Relaxed structures: AgAlGeO4

In AgAlGeO4, every Al atom was replaced by B or Ga. Each began in the structure of AgAlGeO4, and the atoms and the lattice relaxed within its symmetry.

AgAlGeO4 (I-4), relaxed in PBEsol (our DFT code):
{"group": "I-4", "cell": {"a": 5.021, "c": 7.876}, "sites": [["Ag", "2a", 0, 0, 0], ["Al", "2b", 0, 0, 0.5], ["Ge", "2d", 0, 0.5, 0.75], ["O", "8g", 0.1486, 0.2534, 0.6232]]}

AgAlGeO4 (I-4), relaxed in TPSS (VASP):
{"group": "I-4", "cell": {"a": 5.085, "c": 7.879}, "sites": [["Ag", "2a", 0, 0, 0], ["Al", "2b", 0, 0, 0.5], ["Ge", "2d", 0, 0.5, 0.75], ["O", "8g", 0.1433, 0.2529, 0.6231]]}

AgBGeO4 (I-4), relaxed in r2SCAN (our DFT code):
{"group": "I-4", "cell": {"a": 4.789, "c": 7.107}, "sites": [["Ag", "2a", 0, 0, 0], ["B", "2b", 0, 0, 0.5], ["Ge", "2d", 0, 0.5, 0.75], ["O", "8g", 0.1306, 0.2188, 0.6177]]}

AgBGeO4 (I-4), relaxed in PBEsol (our DFT code):
{"group": "I-4", "cell": {"a": 4.753, "c": 7.149}, "sites": [["Ag", "2a", 0, 0, 0], ["B", "2b", 0, 0, 0.5], ["Ge", "2d", 0, 0.5, 0.75], ["O", "8g", 0.1372, 0.2171, 0.6173]]}

AgBGeO4 (I-4), relaxed in TPSS (VASP):
{"group": "I-4", "cell": {"a": 4.813, "c": 7.145}, "sites": [["Ag", "2a", 0, 0, 0], ["B", "2b", 0, 0, 0.5], ["Ge", "2d", 0, 0.5, 0.75], ["O", "8g", 0.1334, 0.2177, 0.6177]]}

AgGaGeO4 (I-4), relaxed in PBEsol (our DFT code):
{"group": "I-4", "cell": {"a": 5.114, "c": 7.82}, "sites": [["Ag", "2a", 0, 0, 0], ["Ga", "2b", 0, 0, 0.5], ["Ge", "2d", 0, 0.5, 0.75], ["O", "8g", 0.1592, 0.26, 0.6262]]}

AgGaGeO4 (I-4), relaxed in TPSS (VASP):
{"group": "I-4", "cell": {"a": 5.185, "c": 7.838}, "sites": [["Ag", "2a", 0, 0, 0], ["Ga", "2b", 0, 0, 0.5], ["Ge", "2d", 0, 0.5, 0.75], ["O", "8g", 0.1549, 0.2602, 0.6262]]}

AgGaGeO4 (I-4), held on the lattice of AgAlGeO4, relaxed in r2SCAN (our DFT code):
{"group": "I-4", "cell": {"a": 5.059, "c": 7.826}, "sites": [["Ag", "2a", 0, 0, 0], ["Ga", "2b", 0, 0, 0.5], ["Ge", "2d", 0, 0.5, 0.75], ["O", "8g", 0.1582, 0.2575, 0.6283]]}

AgGaGeO4 (I-4), held on the lattice of AgAlGeO4, relaxed in PBEsol (our DFT code):
{"group": "I-4", "cell": {"a": 5.021, "c": 7.876}, "sites": [["Ag", "2a", 0, 0, 0], ["Ga", "2b", 0, 0, 0.5], ["Ge", "2d", 0, 0.5, 0.75], ["O", "8g", 0.1649, 0.2567, 0.6286]]}

AgGaGeO4 (I-4), held on the lattice of AgAlGeO4, relaxed in TPSS (VASP):
{"group": "I-4", "cell": {"a": 5.085, "c": 7.878}, "sites": [["Ag", "2a", 0, 0, 0], ["Ga", "2b", 0, 0, 0.5], ["Ge", "2d", 0, 0.5, 0.75], ["O", "8g", 0.1615, 0.257, 0.6286]]}
